Magnetic moments of Ag2Ni5Ge4O14 (P-1)

The starting structure is that of Na2Cu5Si4O14 (P-1), with Cu replaced by Ni, Si replaced by Ge, and Na replaced by Ag.

VASP relaxed the atoms and the lattice in PBE+U, with PBE PAW potentials (O, Ni_pv, Ge_d, Ag), a 520 eV cutoff, Gaussian smearing of 0.05 eV, U = 6.2 eV on Ni d and 4×4×3 k-points along the computed cell's own vectors. r2SCAN was run once at that geometry, with no U, from the same starting spins. The spins are collinear and spin–orbit coupling is left out, so no moment has an orbital part. An atom's moment is the part within a sphere round it, so the atoms' moments needn't add up to the cell's. In a test, such moments on V to Ni lay typically 0.2 to 0.4 μB from measured ordered moments. In a test, a search of spin orders like the one below ended with antiparallel spins for three in four known antiferromagnets, and with parallel ones for seven in eight ferromagnets.

Computing times, on virtual CPUs of a shared server
Method | k-points | Work | Runs | Total CPU time
PBE+U (VASP) | 4×4×3 | 1 cell of 25 atoms, relaxed | 10 | 47 h
r2SCAN (VASP) | 4×4×3 | 1 cell of 25 atoms, fixed geometry | 1 | 4 h
A total includes any relaxation, mostly from another method's geometry, and further runs for band edges, spin states, other properties or references, whose cells and meshes can differ.

The PBE+U formation energy is against the pure elements, each relaxed by the same method but with no U on Ni. It includes the fitted corrections of Wang et al. (2021) that the Materials Project uses: −0.687 eV for each O and −2.541 eV for each Ni. In a test on known compounds, such values lay typically 0.05 eV per atom from measured enthalpies, and over 0.18 in one case of ten. It doesn't show whether the crystal is stable against other compounds.

The crystal is triclinic (P-1). Its 25-atom cell in JSON:
{"lattice_angstrom": [[5.861, -0.1535, -0.0499], [2.6666, 7.3992, -0.1556], [0.2746, 3.6382, 7.3814]], "species": ["O", "O", "O", "O", "O", "O", "O", "O", "O", "O", "O", "O", "O", "O", "Ni", "Ni", "Ni", "Ni", "Ni", "Ge", "Ge", "Ge", "Ge", "Ag", "Ag"], "fractional": [[0.1671, 0.0778, 0.9372], [0.0314, 0.491, 0.7988], [0.0967, 0.8706, 0.7266], [0.9033, 0.1294, 0.2734], [0.3129, 0.1586, 0.4504], [0.4146, 0.2683, 0.0824], [0.9686, 0.509, 0.2012], [0.8329, 0.9222, 0.0628], [0.6871, 0.8414, 0.5496], [0.8224, 0.3016, 0.5346], [0.4914, 0.7259, 0.2616], [0.5086, 0.2741, 0.7384], [0.1776, 0.6984, 0.4654], [0.5854, 0.7317, 0.9176], [0.8688, 0.0912, 0.7954], [0.5, 0.5, 0.5], [0.1312, 0.9088, 0.2046], [0.4152, 0.9272, 0.684], [0.5848, 0.0728, 0.316], [0.7088, 0.7329, 0.1102], [0.0017, 0.2653, 0.3703], [0.9983, 0.7347, 0.6297], [0.2912, 0.2671, 0.8898], [0.2722, 0.6078, 0.0476], [0.7278, 0.3922, 0.9524]]}

Spin moments in μB, in the same order of atoms:
PBE+U: −0.04 0.00 0.01 0.01 0.06 0.01 0.00 −0.04 0.06 0.02 0.00 0.00 0.02 0.01 −1.80 1.80 −1.80 1.80 1.80 0.00 0.01 0.01 0.00 0.00 0.00
r2SCAN: −0.07 0.00 0.02 0.02 0.11 0.02 0.00 −0.07 0.11 0.03 −0.01 −0.01 0.03 0.02 −1.68 1.69 −1.68 1.69 1.69 0.00 0.01 0.01 0.00 0.00 0.00

Property | Method and value
Net spin moment of the 25-atom cell | PBE+U gives 2.00 μB, r2SCAN gives 2.01 μB
Formation energy | PBE+U gives −1.475 eV/atom
Volume | PBE+U gives 13.04 Å³ per atom

In PBE+U the state given has antiparallel spins that don't cancel, and a gap at the computed k-points. Its spins started with sizes of 3 μB on Ni. The crystal was first relaxed from a start with parallel spins, and two other patterns of signs were then tried at that geometry. The lower lay 5 meV per atom of Ni below the first state, so it was relaxed in its turn and is the one given. The first had parallel spins, with a net moment of 10.00 μB for this cell. So small a difference leaves the true order open. The relaxation kept the symmetry of the atoms and their starting spins. Any distortions of under 0.02 Å were then averaged out.